Relaxed structures: SrCl2

Superlattices of SrCl2 and BaCl2 were built with (110) interfaces. Each has n planes of Sr and then n of Ba, and n was varied. Each stands free: its atoms and lattice relaxed, so the two kinds of layer share one in-plane lattice. The two pure crystals are given unstrained, in the same structure.

BaSrCl4 (P4/mmm), 1 + 1 superlattice, relaxed in PBE (GPAW):
{"group": "P4/mmm", "cell": {"a": 5.089, "c": 7.24}, "sites": [["Ba", "1a", 0, 0, 0], ["Cl", "4i", 0, 0.5, 0.2605], ["Sr", "1d", 0.5, 0.5, 0.5]]}

BaSrCl4 (Pmmn), 2 + 2 superlattice, relaxed in LDA (SIESTA):
{"group": "Pmmn", "origin": 2, "cell": {"a": 4.953, "b": 6.991, "c": 9.837}, "sites": [["Ba", "2a", 0.25, 0.25, 0.1299], ["Cl", "4e", 0.25, 0.0077, 0.8666], ["Cl", "4e", 0.25, 0.5088, 0.3829], ["Sr", "2a", 0.25, 0.25, 0.6198]]}
